Trigonal CdGeGa2O5 from first principles

The starting structure is that of Ge2Sb2Te5 (P-3m1), with Te replaced by O and half of the Ge replaced by Cd and Sb replaced by Ga in one ordered arrangement.

How was it computed?
The geometry is from r2SCAN+rVV10 (VASP, 520 eV cutoff) under symmetry constraints. Single-point runs followed with the hybrid HSE06 (VASP). Values from rev-vdW-DF2 (VASP) follow a separate relaxation.

Computing times, on virtual CPUs of a shared Intel Xeon server
Method | k-points | One run
r2SCAN+rVV10 (VASP) | 9×9×2 | not given
rev-vdW-DF2 (VASP) | 9×9×2 | not given
MS2 (GPAW) | 9×9×2 | 4.8 min on 2 CPUs
TASK (VASP) | 9×9×2 | not given
revM11 (VASP) | 5×5×1 | not given
HSE06 (VASP) | 5×5×1 | not given
RPA@r2SCAN (VASP) | n/a | not given
One run is the wall time to compute the 9-atom cell from scratch, at fixed geometry with those k-points, plus any analysis of its bands, orbitals and charges, which differs between methods. The RPA's time for a cell covers about twenty starts of its program, on the primitive cell and several k-meshes, which count as one run.

A machine-learned potential finds that this structure, once disturbed, distorts and gains at least 130 meV per atom.

Where are the atoms?
The crystal is trigonal, P3m1 (No. 156), with a = 3.088 Å, c = 12.590 Å. Its sites are O 1a (0, 0, 0.9998), 1c (2/3, 1/3, 0.7647), 1b (1/3, 2/3, 0.2369), 1b (1/3, 2/3, 0.6032), 1c (2/3, 1/3, 0.3980); Ga 1a (0, 0, 0.6565), 1a (0, 0, 0.3434); Ge 1c (2/3, 1/3, 0.1160); Cd 1b (1/3, 2/3, 0.8816).

What is known of its stability?
The RPA's numerical error is about 5 meV per atom in a crystal with a clear gap and 15 in one without, or at times three times that, so it doesn't resolve smaller differences. In RPA@r2SCAN (VASP), at the r2SCAN+rVV10 geometry, this crystal's formation energy from the elements is −1.413 eV/atom.

What does the calculation predict?
Method | Band gap (eV) | Formation energy (eV/atom) | Volume per atom (Å³) | Harmonic-mean electron mass (m_e)
r2SCAN+rVV10 | 0.82 | −1.465 | 11.55 | 0.245
HSE06 | 1.50 | n/a | n/a | n/a
rev-vdW-DF2 | 0.44 | −1.422 | 11.90 | 0.222

In r2SCAN+rVV10 the gap is indirect; the valence edge is mainly O p and Ge s. revM11 typically makes a semiconductor's gap 4.3 eV too wide. The hybrid revM11 in the program VASP disagrees on the band gap, giving 6.66 eV.